BaY3Pd (Pm-3m)

This crystal was modelled from BaSr3Pd (Pm-3m) by replacing Sr by Y.

Method
Structure relaxed by r2SCAN in our DFT code. Relaxed separately: PBEsol (our DFT code).

Computing times, on virtual CPUs of a shared AMD EPYC server
Method | k-points | One run
r2SCAN (our DFT code) | 6×6×6 | 31 s on 1 CPU
PBEsol (our DFT code) | 6×6×6 | 13 s on 1 CPU
TPSS (VASP) | 6×6×6 | not given
mBEEF (VASP) | 6×6×6 | not given
HSE06 (our DFT code) | 5×5×5 | 48 s on 2 CPUs
One run is the wall time to compute the 5-atom cell from scratch, at fixed geometry with those k-points, plus any analysis of its bands, orbitals and charges, which differs between methods.

The plasma energy is the unscreened one, from the bands' slopes on the Fermi surface, which was sampled on a fine grid of its own, and not on the k-mesh. It is not the plasmon's energy, which is shifted by transitions between bands. Among metals that have been measured, Drude fits to optical data mostly come within 10% of such values for simple and noble metals. They are up to about 40% lower for transition metals and their compounds, and lower still for strongly correlated ones. The product ρλ of resistivity and mean free path follows from the Fermi surface alone, which was sampled on a fine grid of its own, and not on the k-mesh. It assumes one mean free path λ for all electrons, and gives neither ρ nor λ by itself. The smaller it is, the less resistivity a thin film's or wire's surfaces add. As a guide to real films it is rough: among metals that have been measured, fits to resistivity against thickness match it for some, and are larger for most, at times tenfold.

Structure
data_BaY3Pd
_symmetry_space_group_name_H-M 'Pm-3m'
_symmetry_Int_Tables_number 221
_cell_length_a 5.614
_cell_length_b 5.614
_cell_length_c 5.614
_cell_angle_alpha 90
_cell_angle_beta 90
_cell_angle_gamma 90
loop_
_atom_site_label
_atom_site_fract_x
_atom_site_fract_y
_atom_site_fract_z
Y1 0 0.5 0.5
Pd1 0.5 0.5 0.5
Ba1 0 0 0

Stability
At 0 K, PBEsol finds no imaginary vibration at the zone centre, though the machine-learned potential PET-OMat-S finds a vibration that is very soft or unstable.

Properties
Property | r2SCAN | PBEsol
Formation energy (eV/atom) | −0.232 | −0.188
Volume per atom (Å³) | 35.39 | 33.88
Drude plasma energy (mean over directions), in eV | 2.68 | 2.42
Resistivity times mean free path, ρλ (mean over directions), in 10⁻¹⁶ Ω m² | 17.5 | 21.7

It has no band gap in r2SCAN, and the states at the Fermi level are mainly Y d. It has none in HSE06 either.